Relaxed structures: Pt7Pd2

Films of Pt7Pd2 with (0001) faces were cut to different thicknesses. Each has the bulk's composition, and bare surfaces. Indices refer to the conventional cell of the ordered crystal (P-31m). On the cubic axes of the simpler crystal in which Pd and Pt aren't told apart, (0001) is of the type {111}. The in-plane lattice was held at the bulk's, and all atoms relaxed.

Pt7Pd2 (P-31m), relaxed in r2SCAN+rVV10:
{"group": "P-31m", "cell": {"a": 4.791, "c": 6.79}, "sites": [["Pd", "2c", "1/3", "2/3", 0], ["Pt", "1a", 0, 0, 0], ["Pt", "6k", 0, 0.3331, 0.3315]]}

The (0001) surface of Pt7Pd2 (P-31m), 6.8 Å film, relaxed in r2SCAN:
9
Lattice="4.8096 0 0 -2.4048 4.1652 0 0 0 17.487" pbc="T T F"
Pt 3.217 0 6.466
Pt 0.796 1.379 6.466
Pt -1.609 2.786 6.466
Pt 0 0 8.744
Pd 2.405 1.388 8.744
Pd 0 2.777 8.744
Pt 1.592 0 11.021
Pt -0.796 1.379 11.021
Pt 1.609 2.786 11.021

The (0001) surface of Pt7Pd2 (P-31m), 6.8 Å film, relaxed in PBEsol:
9
Lattice="4.7832 0 0 -2.3916 4.1424 0 0 0 17.487" pbc="T T F"
Pt 3.195 0 6.488
Pt 0.794 1.376 6.488
Pt -1.597 2.767 6.488
Pt 0 0 8.744
Pd 2.392 1.381 8.744
Pd 0 2.762 8.744
Pt 1.589 0 10.999
Pt -0.794 1.376 10.999
Pt 1.597 2.767 10.999

The (0001) surface of Pt7Pd2 (P-31m), 6.8 Å film, relaxed in r2SCAN+rVV10:
9
Lattice="4.7912 0 0 -2.3956 4.1493 0 0 0 17.487" pbc="T T F"
Pt 3.203 0 6.472
Pt 0.794 1.375 6.472
Pt -1.602 2.774 6.472
Pt 0 0 8.744
Pd 2.396 1.383 8.744
Pd 0 2.766 8.744
Pt 1.588 0 11.015
Pt -0.794 1.375 11.015
Pt 1.602 2.774 11.015

The (0001) surface of Pt7Pd2 (P-31m), 13.5 Å film, relaxed in r2SCAN:
18
Lattice="4.8096 0 0 -2.4048 4.1652 0 0 0 24.2531" pbc="T T F"
Pt 3.216 0 6.452
Pt 0.797 1.38 6.452
Pt -1.608 2.785 6.452
Pt 0 0 8.744
Pd 2.405 1.388 8.735
Pd 0 2.777 8.735
Pt 1.606 0 10.986
Pt -0.803 1.391 10.986
Pt 1.602 2.774 10.986
Pt 3.203 0 13.267
Pt 0.803 1.391 13.267
Pt -1.602 2.774 13.267
Pt 0 0 15.509
Pd 2.405 1.388 15.519
Pd 0 2.777 15.519
Pt 1.594 0 17.801
Pt -0.797 1.38 17.801
Pt 1.608 2.785 17.801

The (0001) surface of Pt7Pd2 (P-31m), 13.5 Å film, relaxed in PBEsol:
18
Lattice="4.7832 0 0 -2.3916 4.1424 0 0 0 24.2531" pbc="T T F"
Pt 3.194 0 6.497
Pt 0.795 1.377 6.497
Pt -1.597 2.766 6.497
Pt 0 0 8.761
Pd 2.392 1.381 8.76
Pd 0 2.762 8.76
Pt 1.596 0 10.994
Pt -0.798 1.382 10.994
Pt 1.594 2.76 10.994
Pt 3.187 0 13.259
Pt 0.798 1.382 13.259
Pt -1.594 2.76 13.259
Pt 0 0 15.492
Pd 2.392 1.381 15.493
Pd 0 2.762 15.493
Pt 1.589 0 17.756
Pt -0.795 1.377 17.756
Pt 1.597 2.766 17.756

The (0001) surface of Pt7Pd2 (P-31m), 13.5 Å film, relaxed in r2SCAN+rVV10:
18
Lattice="4.7912 0 0 -2.3956 4.1493 0 0 0 24.2531" pbc="T T F"
Pt 3.202 0 6.47
Pt 0.795 1.376 6.47
Pt -1.601 2.773 6.47
Pd 2.396 1.383 8.746
Pd 0 2.766 8.746
Pt 0 0 8.752
Pt 1.6 0 10.99
Pt -0.8 1.385 10.99
Pt 1.596 2.764 10.99
Pt 3.192 0 13.264
Pt 0.8 1.385 13.264
Pt -1.596 2.764 13.264
Pt 0 0 15.501
Pd 2.396 1.383 15.507
Pd 0 2.766 15.507
Pt 1.589 0 17.783
Pt -0.795 1.376 17.783
Pt 1.601 2.773 17.783

The (0001) surface of Pt7Pd2 (P-31m), 20.3 Å film, relaxed in r2SCAN:
27
Lattice="4.8096 0 0 -2.4048 4.1652 0 0 0 31.0192" pbc="T T F"
Pt 3.215 0 6.428
Pt 0.797 1.381 6.428
Pt -1.607 2.784 6.428
Pt 0 0 8.714
Pd 2.405 1.388 8.71
Pd 0 2.777 8.71
Pt 1.603 0 10.961
Pt -0.801 1.388 10.961
Pt 1.604 2.777 10.961
Pt 3.206 0 13.249
Pt 0.802 1.389 13.249
Pt -1.603 2.776 13.249
Pt 0 0 15.51
Pd 2.405 1.388 15.51
Pd 0 2.777 15.51
Pt 1.604 0 17.77
Pt -0.802 1.389 17.77
Pt 1.603 2.776 17.77
Pt 3.207 0 20.058
Pt 0.801 1.388 20.058
Pt -1.604 2.777 20.058
Pt 0 0 22.306
Pd 2.405 1.388 22.309
Pd 0 2.777 22.309
Pt 1.595 0 24.591
Pt -0.797 1.381 24.591
Pt 1.607 2.784 24.591

The (0001) surface of Pt7Pd2 (P-31m), 20.3 Å film, relaxed in PBEsol:
27
Lattice="4.7832 0 0 -2.3916 4.1424 0 0 0 31.0192" pbc="T T F"
Pt 3.193 0 6.499
Pt 0.795 1.377 6.499
Pt -1.597 2.766 6.499
Pt 0 0 8.758
Pd 2.392 1.381 8.76
Pd 0 2.762 8.76
Pt 1.593 0 10.994
Pt -0.797 1.38 10.994
Pt 1.595 2.763 10.994
Pt 3.188 0 13.265
Pt 0.798 1.381 13.265
Pt -1.594 2.761 13.265
Pt 0 0 15.51
Pd 2.392 1.381 15.51
Pd 0 2.762 15.51
Pt 1.595 0 17.754
Pt -0.798 1.381 17.754
Pt 1.594 2.761 17.754
Pt 3.19 0 20.025
Pt 0.797 1.38 20.025
Pt -1.595 2.763 20.025
Pt 0 0 22.262
Pd 2.392 1.381 22.259
Pd 0 2.762 22.259
Pt 1.59 0 24.52
Pt -0.795 1.377 24.52
Pt 1.597 2.766 24.52

The (0001) surface of Pt7Pd2 (P-31m), 20.3 Å film, relaxed in r2SCAN+rVV10:
27
Lattice="4.7912 0 0 -2.3956 4.1493 0 0 0 31.0192" pbc="T T F"
Pt 3.201 0 6.46
Pt 0.795 1.377 6.46
Pt -1.6 2.772 6.46
Pt 0 0 8.737
Pd 2.396 1.383 8.735
Pd 0 2.766 8.735
Pt 1.596 0 10.978
Pt -0.798 1.383 10.978
Pt 1.597 2.767 10.978
Pt 3.193 0 13.258
Pt 0.799 1.384 13.258
Pt -1.597 2.765 13.258
Pt 0 0 15.51
Pd 2.396 1.383 15.51
Pd 0 2.766 15.51
Pt 1.598 0 17.761
Pt -0.799 1.384 17.761
Pt 1.597 2.765 17.761
Pt 3.195 0 20.041
Pt 0.798 1.383 20.041
Pt -1.597 2.767 20.041
Pt 0 0 22.282
Pd 2.396 1.383 22.284
Pd 0 2.766 22.284
Pt 1.59 0 24.559
Pt -0.795 1.377 24.559
Pt 1.6 2.772 24.559
